Relaxed structures: Co5Pd3

In Co5Pd3, every Pd atom was replaced by Cu or Ru. Each began in the structure of Co5Pd3, and the atoms and the lattice relaxed within its symmetry.

Co5Cu3 (P-6m2), held on the lattice of Co5Pd3, spin-polarized, relaxed in PBE (VASP):
{"group": "P-6m2", "cell": {"a": 2.64, "c": 16.884}, "sites": [["Co", "1f", "2/3", "1/3", 0.5], ["Co", "2g", 0, 0, 0.3785], ["Co", "2h", "1/3", "2/3", 0.261], ["Cu", "1e", "2/3", "1/3", 0], ["Cu", "2g", 0, 0, 0.1316]]}
